Relaxed structures: IrBiS

In IrBiS, one Bi atom in 16 was replaced by Sn or Pb. All runs used one cell of 48 atoms, in which the atoms and the lattice relaxed.

IrBiS (P213), relaxed in r2SCAN+SOC:
{"group": "P2_13", "cell": {"a": 6.187}, "sites": [["Bi", "4a", 0.1201, 0.6201, 0.8799], ["Ir", "4a", 0.2278, 0.7722, 0.2722], ["S", "4a", 0.132, 0.132, 0.132]]}

Sn substituting for Bi in IrBiS (P213), 1 in 16, relaxed in r2SCAN:
{"group": "R3", "cell": {"a": 17.476, "c": 10.697}, "sites": [["Bi", "9b", 0.0002, 0.5002, 0.3715], ["Bi", "9b", 0.0025, 0.3762, 0.8762], ["Bi", "9b", 0.0029, 0.8765, 0.8761], ["Bi", "9b", 0.0396, 0.831, 0.2106], ["Bi", "9b", 0.1706, 0.7099, 0.2087], ["Ir", "3a", 0, 0, 0.0223], ["Ir", "9b", 0, 0.5002, 0.0221], ["Ir", "9b", 0.007, 0.2419, 0.9927], ["Ir", "9b", 0.0073, 0.7426, 0.993], ["Ir", "9b", 0.0683, 0.1594, 0.659], ["Ir", "9b", 0.1718, 0.0735, 0.3259], ["S", "3a", 0, 0, 0.6142], ["S", "9b", 0.0015, 0.5008, 0.6179], ["S", "9b", 0.0049, 0.1268, 0.1285], ["S", "9b", 0.0054, 0.6277, 0.1276], ["S", "9b", 0.0394, 0.2099, 0.4601], ["S", "9b", 0.1719, 0.4608, 0.4608], ["Sn", "3a", 0, 0, 0.3712]]}

Sn substituting for Bi in IrBiS (P213), 1 in 16, relaxed in PBEsol:
{"group": "R3", "cell": {"a": 17.326, "c": 10.613}, "sites": [["Bi", "9b", 0.0002, 0.5001, 0.3701], ["Bi", "9b", 0.0034, 0.3766, 0.8766], ["Bi", "9b", 0.0039, 0.877, 0.8766], ["Bi", "9b", 0.0392, 0.83, 0.211], ["Bi", "9b", 0.1716, 0.7104, 0.2093], ["Ir", "3a", 0, 0, 0.026], ["Ir", "9b", 0.0084, 0.2406, 0.9915], ["Ir", "9b", 0.0086, 0.7412, 0.9917], ["Ir", "9b", 0.0658, 0.1581, 0.6579], ["Ir", "9b", 0.1666, 0.8332, 0.3593], ["Ir", "9b", 0.1734, 0.0725, 0.3246], ["S", "3a", 0, 0, 0.6138], ["S", "9b", 0.0009, 0.5005, 0.6183], ["S", "9b", 0.0047, 0.1267, 0.1283], ["S", "9b", 0.0052, 0.6276, 0.1277], ["S", "9b", 0.0396, 0.2098, 0.4601], ["S", "9b", 0.1717, 0.4608, 0.4608], ["Sn", "3a", 0, 0, 0.369]]}

Sn substituting for Bi in IrBiS (P213), 1 in 16, relaxed in r2SCAN+SOC:
{"group": "R3", "cell": {"a": 17.483, "c": 10.701}, "sites": [["Bi", "9b", 0.0003, 0.5002, 0.3706], ["Bi", "9b", 0.0032, 0.3765, 0.8765], ["Bi", "9b", 0.0036, 0.8769, 0.8763], ["Bi", "9b", 0.0392, 0.8304, 0.2109], ["Bi", "9b", 0.1713, 0.7102, 0.2091], ["Ir", "3a", 0, 0, 0.0228], ["Ir", "9b", 0, 0.5002, 0.0225], ["Ir", "9b", 0.0072, 0.2416, 0.9926], ["Ir", "9b", 0.0074, 0.7424, 0.9927], ["Ir", "9b", 0.068, 0.1593, 0.6588], ["Ir", "9b", 0.1717, 0.0733, 0.3259], ["S", "3a", 0, 0, 0.6142], ["S", "9b", 0.0015, 0.5008, 0.6186], ["S", "9b", 0.0045, 0.1266, 0.1284], ["S", "9b", 0.0049, 0.6275, 0.1274], ["S", "9b", 0.0396, 0.2097, 0.4599], ["S", "9b", 0.1715, 0.4606, 0.4606], ["Sn", "3a", 0, 0, 0.3706]]}

Sn substituting for Bi in IrBiS (P213), 1 in 16, relaxed in HSE06:
{"group": "R3", "cell": {"a": 17.358, "c": 10.638}, "sites": [["Bi", "9b", 0.0003, 0.5003, 0.3718], ["Bi", "9b", 0.0024, 0.3762, 0.8761], ["Bi", "9b", 0.0028, 0.8764, 0.876], ["Bi", "9b", 0.0397, 0.8311, 0.2103], ["Bi", "9b", 0.1705, 0.7099, 0.2086], ["Ir", "3a", 0, 0, 0.0226], ["Ir", "9b", 0, 0.5002, 0.0223], ["Ir", "9b", 0.0071, 0.2417, 0.9927], ["Ir", "9b", 0.0073, 0.7424, 0.993], ["Ir", "9b", 0.0681, 0.1592, 0.659], ["Ir", "9b", 0.1725, 0.0737, 0.3256], ["S", "3a", 0, 0, 0.614], ["S", "9b", 0.0015, 0.5009, 0.6171], ["S", "9b", 0.0053, 0.1271, 0.1286], ["S", "9b", 0.0059, 0.628, 0.128], ["S", "9b", 0.0391, 0.2102, 0.4605], ["S", "9b", 0.1725, 0.4611, 0.4611], ["Sn", "3a", 0, 0, 0.3713]]}

Pb substituting for Bi in IrBiS (P213), 1 in 16, relaxed in r2SCAN:
{"group": "R3", "cell": {"a": 17.497, "c": 10.699}, "sites": [["Bi", "9b", 0.0004, 0.5002, 0.3709], ["Bi", "9b", 0.0027, 0.3763, 0.8765], ["Bi", "9b", 0.0028, 0.8765, 0.8765], ["Bi", "9b", 0.0395, 0.8305, 0.2105], ["Bi", "9b", 0.1703, 0.7099, 0.2089], ["Ir", "3a", 0, 0, 0.0229], ["Ir", "9b", 0.0072, 0.2419, 0.9926], ["Ir", "9b", 0.0073, 0.7427, 0.9929], ["Ir", "9b", 0.0683, 0.1592, 0.6595], ["Ir", "9b", 0.1665, 0.8332, 0.3556], ["Ir", "9b", 0.1759, 0.0755, 0.3249], ["Pb", "3a", 0, 0, 0.3677], ["S", "3a", 0, 0, 0.6191], ["S", "9b", 0.002, 0.5012, 0.6175], ["S", "9b", 0.0048, 0.1274, 0.1287], ["S", "9b", 0.0052, 0.6277, 0.1276], ["S", "9b", 0.0389, 0.2101, 0.4602], ["S", "9b", 0.1719, 0.4609, 0.4608]]}

Pb substituting for Bi in IrBiS (P213), 1 in 16, relaxed in PBEsol:
{"group": "R3", "cell": {"a": 17.351, "c": 10.611}, "sites": [["Bi", "9b", 0.0003, 0.5002, 0.3694], ["Bi", "9b", 0.0038, 0.877, 0.8769], ["Bi", "9b", 0.0038, 0.3768, 0.877], ["Bi", "9b", 0.0391, 0.8295, 0.211], ["Bi", "9b", 0.1713, 0.7104, 0.2094], ["Ir", "3a", 0, 0, 0.0266], ["Ir", "9b", 0.0085, 0.2406, 0.9913], ["Ir", "9b", 0.0085, 0.7414, 0.9916], ["Ir", "9b", 0.0658, 0.1581, 0.6582], ["Ir", "9b", 0.1666, 0.8332, 0.3594], ["Ir", "9b", 0.1772, 0.0742, 0.3237], ["Pb", "3a", 0, 0, 0.3664], ["S", "3a", 0, 0, 0.6186], ["S", "9b", 0.0018, 0.501, 0.6178], ["S", "9b", 0.0046, 0.1272, 0.1284], ["S", "9b", 0.0051, 0.6276, 0.1276], ["S", "9b", 0.0391, 0.2101, 0.4602], ["S", "9b", 0.1717, 0.4608, 0.4607]]}

Pb substituting for Bi in IrBiS (P213), 1 in 16, relaxed in r2SCAN+SOC:
{"group": "R3", "cell": {"a": 17.499, "c": 10.708}, "sites": [["Bi", "9b", 0.0003, 0.5002, 0.37], ["Bi", "9b", 0.0034, 0.3766, 0.8767], ["Bi", "9b", 0.0034, 0.8769, 0.8768], ["Bi", "9b", 0.0393, 0.8299, 0.2108], ["Bi", "9b", 0.171, 0.7103, 0.2092], ["Ir", "3a", 0, 0, 0.0232], ["Ir", "9b", 0.0073, 0.2418, 0.9925], ["Ir", "9b", 0.0075, 0.7425, 0.9927], ["Ir", "9b", 0.0681, 0.1591, 0.6594], ["Ir", "9b", 0.1666, 0.8332, 0.3559], ["Ir", "9b", 0.1756, 0.0752, 0.325], ["Pb", "3a", 0, 0, 0.3671], ["S", "3a", 0, 0, 0.6191], ["S", "9b", 0.0018, 0.501, 0.6182], ["S", "9b", 0.0044, 0.1271, 0.1284], ["S", "9b", 0.0048, 0.6275, 0.1274], ["S", "9b", 0.0392, 0.21, 0.46], ["S", "9b", 0.1715, 0.4607, 0.4607]]}

Pb substituting for Bi in IrBiS (P213), 1 in 16, relaxed in HSE06:
{"group": "R3", "cell": {"a": 17.379, "c": 10.639}, "sites": [["Bi", "9b", 0.0004, 0.5002, 0.3711], ["Bi", "9b", 0.0027, 0.8764, 0.8764], ["Bi", "9b", 0.0027, 0.3764, 0.8764], ["Bi", "9b", 0.0396, 0.8305, 0.2103], ["Bi", "9b", 0.1702, 0.7099, 0.2088], ["Ir", "3a", 0, 0, 0.023], ["Ir", "9b", 0, 0.5002, 0.0225], ["Ir", "9b", 0.0072, 0.2418, 0.9925], ["Ir", "9b", 0.0073, 0.7426, 0.9928], ["Ir", "9b", 0.0682, 0.1591, 0.6595], ["Ir", "9b", 0.1761, 0.0754, 0.3248], ["Pb", "3a", 0, 0, 0.3681], ["S", "3a", 0, 0, 0.6186], ["S", "9b", 0.002, 0.5013, 0.6167], ["S", "9b", 0.0053, 0.1276, 0.1287], ["S", "9b", 0.0058, 0.628, 0.128], ["S", "9b", 0.0388, 0.2104, 0.4606], ["S", "9b", 0.1725, 0.4612, 0.4611]]}
